Relaxed structures: Ge3C

One point defect at a time was put into Ge3C: Ge vacancy (site 4 of 6); Ge vacancy (site 5 of 6). The perfect cell has 32 atoms. Its lattice was held, and the atoms relaxed.

A neutral Ge vacancy (site 4 of 6) in Ge3C (P3m1), 32-atom cell, relaxed in PBEsol (GPAW):
{"group": "P3m1", "cell": {"a": 7.207, "c": 12.205}, "sites": [["C", "1b", "1/3", "2/3", 0.4078], ["C", "1c", "2/3", "1/3", 0.8338], ["C", "3d", 0.1669, 0.3338, 0.8268], ["C", "3d", 0.3385, 0.1692, 0.4082], ["Ge", "1a", 0, 0, 0.3369], ["Ge", "1b", "1/3", "2/3", 0.0797], ["Ge", "1b", "1/3", "2/3", 0.5696], ["Ge", "1b", "1/3", "2/3", 0.8773], ["Ge", "1c", "2/3", "1/3", 0.6705], ["Ge", "3d", 0.1662, 0.3324, 0.6642], ["Ge", "3d", 0.2526, 0.1263, 0.0861], ["Ge", "3d", 0.3312, 0.1656, 0.8836], ["Ge", "3d", 0.3366, 0.1683, 0.5692], ["Ge", "3d", 0.5027, 0.0054, 0.3584], ["Ge", "3d", 0.5101, 0.0202, 0.1548]]}

A neutral Ge vacancy (site 5 of 6) in Ge3C (P3m1), 32-atom cell, relaxed in PBEsol (GPAW):
{"group": "P3m1", "cell": {"a": 7.207, "c": 12.205}, "sites": [["C", "1a", 0, 0, 0.8419], ["C", "1c", "2/3", "1/3", 0.417], ["C", "3d", 0.1635, 0.3271, 0.4226], ["C", "3d", 0.5009, 0.0018, 0.829], ["Ge", "1b", "1/3", "2/3", 0.1815], ["Ge", "1b", "1/3", "2/3", 0.3845], ["Ge", "1c", "2/3", "1/3", 0.078], ["Ge", "1c", "2/3", "1/3", 0.5795], ["Ge", "1c", "2/3", "1/3", 0.8756], ["Ge", "3d", 0.0161, 0.5081, 0.6651], ["Ge", "3d", 0.1281, 0.2563, 0.5861], ["Ge", "3d", 0.1618, 0.3236, 0.876], ["Ge", "3d", 0.1725, 0.345, 0.0784], ["Ge", "3d", 0.3292, 0.1646, 0.1657], ["Ge", "3d", 0.3312, 0.1656, 0.3683]]}
